Tetragonal LiNiIn4 from first principles

The starting structure is that of LiRuSn4 (I4/mcm), with Ru replaced by Ni, and Sn replaced by In.

VASP relaxed the atoms and the lattice in PBE, with PBE PAW potentials (Li_sv, Ni_pv, In_d), a 520 eV cutoff, Gaussian smearing of 0.1 eV and 6×6×6 k-points along the computed cell's own vectors. The spins are collinear and spin–orbit coupling is left out, so no moment has an orbital part. An atom's moment is the part within a sphere round it, so the atoms' moments needn't add up to the cell's.

Computing times, on virtual CPUs of a shared server
Method | k-points | Work | Runs | Total CPU time
PBE (VASP) | 6×6×6 | 1 cell of 12 atoms, relaxed | 7 | 3.5 h
A total includes any relaxation, mostly from another method's geometry, and further runs for band edges, spin states, other properties or references, whose cells and meshes can differ.

The PBE formation energy is against the pure elements, each relaxed by the same method, and has no fitted corrections. In a test on known compounds, such values lay typically 0.05 eV per atom from measured enthalpies, and over 0.18 in one case of ten. It doesn't show whether the crystal is stable against other compounds.

Net spin moment of the 12-atom cell: PBE gives 0.00 μB
Formation energy: PBE gives −0.157 eV/atom
Volume: PBE gives 20.67 Å³ per atom

In PBE the state given has no atom with a moment of 0.1 μB or more, and no gap or one of under 0.1 eV. Its spins started with sizes of 1.5 μB on Ni. The crystal was first relaxed from a start with parallel spins, and two other patterns of signs were then tried at that geometry. Both ended with much the same moments as the first. An order that wasn't tried may lie lower. The relaxation kept the symmetry of the atoms and their starting spins. Any distortions of under 0.02 Å were then averaged out.

The crystal is tetragonal, I4/mcm (No. 140), with a = 6.440 Å, c = 11.962 Å. These and the sites are of the conventional cell, and the computed one has 12 atoms.

Element | Site | Position | Spin moment in PBE (μB)
Li | 4c | 0, 0, 0 | 0.00
Ni | 4a | 0, 0, 1/4 | 0.00
In | 16l | 0.1797, 0.3203, 0.1333 | 0.00